Relaxed structures: ScIn2GaO6

In ScIn2GaO6, every Sc atom was replaced by Al, Y or Bi. Each began in the structure of ScIn2GaO6, and the atoms and the lattice relaxed within its symmetry.

YIn2GaO6 (R3), relaxed in PBE (VASP):
{"group": "R3", "cell": {"a": 5.498, "c": 14.687}, "sites": [["Ga", "3a", 0, 0, 0.15], ["In", "3a", 0, 0, 0.3614], ["In", "3a", 0, 0, 0.8552], ["O", "9b", 0.007, 0.3674, 0.4189], ["O", "9b", 0.0517, 0.6707, 0.9121], ["Y", "3a", 0, 0, 0.6403]]}

YIn2GaO6 (R3), held on the lattice of ScIn2GaO6, relaxed in PBE (VASP):
{"group": "R3", "cell": {"a": 5.391, "c": 14.375}, "sites": [["Ga", "3a", 0, 0, 0.8504], ["In", "3a", 0, 0, 0.1443], ["In", "3a", 0, 0, 0.6374], ["O", "9b", 0.0048, 0.7199, 0.7544], ["O", "9b", 0.035, 0.3393, 0.9148], ["Y", "3a", 0, 0, 0.3603]]}
